Computed properties of Al3Bi2SbO6 (C2/m)

Al3Bi2SbO6 was built from AlBiS2 (C2/c) by replacing S by O, then replacing 33.3% of the Bi by Sb in an ordered pattern.

Method
Structure relaxed by PBEsol in our DFT code. Relaxed separately: the machine-learned potential MACE-MPA-0 and the hybrid HISS (our DFT code).

Computing times, on virtual CPUs of a shared AMD EPYC server
Method | k-points | One run
PBEsol (our DFT code) | 7×7×5 | 45 s on 1 CPU
r2SCAN (our DFT code) | 7×7×5 | 59 s on 1 CPU
TM (VASP) | 7×7×5 | not given
HSE06 (our DFT code) | 7×7×5 | 73 s on 6 CPUs
HISS (our DFT code) | 7×7×5 | 69 s on 6 CPUs
MACE-MPA-0 | n/a | under 1 s on 1 CPU
One run is the wall time to compute the 12-atom cell from scratch, at fixed geometry with those k-points, plus any analysis of its bands, orbitals and charges, which differs between methods.

PBEsol: This metal's shear constants change too much with the k-mesh or smearing to give. HISS tends to make a metal's bands too wide and its moments too large, so a GGA is often nearer to measurement. HISS is a doubly range-separated hybrid on PBE, with exact exchange only at middle range. The density of states is a broadened average over interpolated bands, and can be 20% or more from the value at the Fermi level itself.

Properties
Property | Method and value
Formation energy (eV/atom) | PBEsol gives −1.964, MACE-MPA-0 gives −2.041
Volume per atom (Å³) | PBEsol gives 13.35, MACE-MPA-0 gives 13.72, HISS gives 13.13
Bulk modulus (GPa) | PBEsol gives 148, MACE-MPA-0 gives 158, HISS gives 167
Density of states within 0.4 eV of E_F (states/eV per atom) | PBEsol gives 0.14, HISS gives 0.11

It has no band gap in PBEsol, and the states at the Fermi level are mainly Bi p and O p. It has none in HSE06 or HISS either.

Stability
At 0 K, PBEsol finds no imaginary vibration at the zone centre, though r2SCAN in our DFT code finds it unstable, with imaginary vibration at the zone centre (down to 54i cm⁻¹).

Structure
data_Al3Bi2SbO6
_symmetry_space_group_name_H-M 'C2/m'
_symmetry_Int_Tables_number 12
_cell_length_a 5.29
_cell_length_b 9.16
_cell_length_c 6.841
_cell_angle_alpha 90
_cell_angle_beta 104.86
_cell_angle_gamma 90
loop_
_atom_site_label
_atom_site_fract_x
_atom_site_fract_y
_atom_site_fract_z
Al1 0 0.3334 0.5
Al2 0 0 0.5
O1 0.122 0.1657 0.3621
O2 0.6165 0 0.3553
Sb1 0 0.5 0
Bi1 0 0.1665 0